Relaxed structures: CoNiGeSi

In CoNiGeSi, every Co atom was replaced by Ru, Pd or Ir. Each began in the structure of CoNiGeSi, and the atoms and the lattice relaxed within its symmetry.

RuNiGeSi (Pm), relaxed in PBEsol (VASP):
{"group": "Pm", "cell": {"a": 5.63, "b": 3.066, "c": 6.116, "beta": 90.07}, "sites": [["Ge", "1a", 0.6915, 0, 0.9244], ["Ge", "1b", 0.3118, 0.5, 0.0545], ["Ni", "1b", 0.0019, 0.5, 0.7963], ["Ni", "1b", 0.4891, 0.5, 0.6885], ["Ru", "1a", 0.0033, 0, 0.2004], ["Ru", "1a", 0.5073, 0, 0.3193], ["Si", "1a", 0.184, 0, 0.5677], ["Si", "1b", 0.8111, 0.5, 0.4489]]}

PdNiGeSi (Pm), relaxed in PBEsol (VASP):
{"group": "Pm", "cell": {"a": 5.43, "b": 3.423, "c": 5.95, "beta": 90.03}, "sites": [["Ge", "1a", 0.6894, 0, 0.8923], ["Ge", "1b", 0.3219, 0.5, 0.0626], ["Ni", "1b", 0.485, 0.5, 0.6855], ["Ni", "1b", 0.9992, 0.5, 0.7965], ["Pd", "1a", 0.5053, 0, 0.3276], ["Pd", "1a", 0.9997, 0, 0.1961], ["Si", "1a", 0.1809, 0, 0.596], ["Si", "1b", 0.8185, 0.5, 0.4433]]}

IrNiGeSi (Pm), relaxed in PBEsol (VASP):
{"group": "Pm", "cell": {"a": 5.417, "b": 3.375, "c": 5.975, "beta": 90.06}, "sites": [["Ge", "1a", 0.6873, 0, 0.9079], ["Ge", "1b", 0.3175, 0.5, 0.0645], ["Ir", "1a", 0.0026, 0, 0.202], ["Ir", "1a", 0.5064, 0, 0.3226], ["Ni", "1b", 0.4907, 0.5, 0.6893], ["Ni", "1b", 0.9997, 0.5, 0.7936], ["Si", "1a", 0.1793, 0, 0.5841], ["Si", "1b", 0.8166, 0.5, 0.4361]]}

RuNiGeSi (Pm), held on the lattice of CoNiGeSi, relaxed in PBEsol (VASP):
{"group": "Pm", "cell": {"a": 5.234, "b": 3.218, "c": 5.821, "beta": 90.07}, "sites": [["Ge", "1a", 0.6833, 0, 0.9094], ["Ge", "1b", 0.3215, 0.5, 0.0592], ["Ni", "1b", 0.484, 0.5, 0.6845], ["Ni", "1b", 0.9951, 0.5, 0.8013], ["Ru", "1a", 0.0082, 0, 0.1959], ["Ru", "1a", 0.5115, 0, 0.3232], ["Si", "1a", 0.176, 0, 0.5824], ["Si", "1b", 0.8204, 0.5, 0.444]]}
